Monoclinic Cu3AgSb4 from first principles

This crystal was modelled from AgSn (Cmcm) by replacing Sn by Sb, then replacing 75% of the Ag by Cu in an ordered pattern.

Method
PBEsol: plane-wave DFT (VASP), gave the structure
HSE06: hybrid DFT (VASP), at the PBEsol geometry
PET-OMat-S: machine-learned potential, relaxed for itself

Computing times, on virtual CPUs of a shared Intel Xeon server
Method | k-points | One run
PBEsol (VASP) | 7×7×7 | not given
r2SCAN (GPAW) | 7×7×7 | 5.5 min on 8 CPUs
r2SCAN-L (VASP) | 7×7×7 | not given
HSE06 (VASP) | 6×6×6 | not given
RPA@r2SCAN (VASP) | n/a | not given
PET-OMat-S | n/a | under 1 s on 1 CPU
One run is the wall time to compute the 8-atom cell from scratch, at fixed geometry with those k-points, plus any analysis of its bands, orbitals and charges, which differs between methods. HSE06 (VASP) takes its exact exchange from every second k-point along each axis. The RPA's time for a cell covers about twenty starts of its program, on the primitive cell and several k-meshes, which count as one run.

HSE06 tends to make a metal's bands too wide and its moments too large, so a GGA is often nearer to measurement. The density of states is a broadened average over interpolated bands, and can be 20% or more from the value at the Fermi level itself.

Structure
{"space_group": "Cm (No. 8)", "abc_angstrom": [7.774, 7.996, 5.344], "angles": [90, 112.03, 90], "sites": [["Cu", "4b", 0.0884, 0.2419, 0.8289], ["Cu", "2a", 0.161, 0, 0.1605], ["Ag", "2a", 0.6618, 0, 0.1641], ["Sb", "4b", 0.4411, 0.246, 0.2865], ["Sb", "2a", 0.2992, 0, 0.7028], ["Sb", "2a", 0.8192, 0, 0.7418]]}

Properties
Method | Formation energy (eV/atom) | Volume per atom (Å³) | Bulk modulus (GPa) | Density of states within 0.4 eV of E_F (states/eV per atom)
PBEsol | 0.100 | 19.24 | n/a | 0.42
HSE06 | n/a | n/a | n/a | 0.33
PET-OMat-S | 0.130 | 20.20 | 72 | n/a

It has no band gap in PBEsol, and the states at the Fermi level are mainly Sb p and Cu d. It has none in HSE06 either.

Stability
At 0 K, PET-OMat-S finds it unstable, with imaginary vibration in a supercell of 64 atoms (down to 36i cm⁻¹). In PBEsol it is unstable against its elements. The RPA's numerical error is about 5 meV per atom in a crystal with a clear gap and 15 in one without, or at times three times that, so it doesn't resolve smaller differences. In RPA@r2SCAN (VASP), at the PBEsol geometry and so with some strain energy, this crystal's formation energy from the elements is 0.130 eV/atom, and its energy of mixing from AgSb and CuSb in the Cmcm structure is 24.3 meV/atom.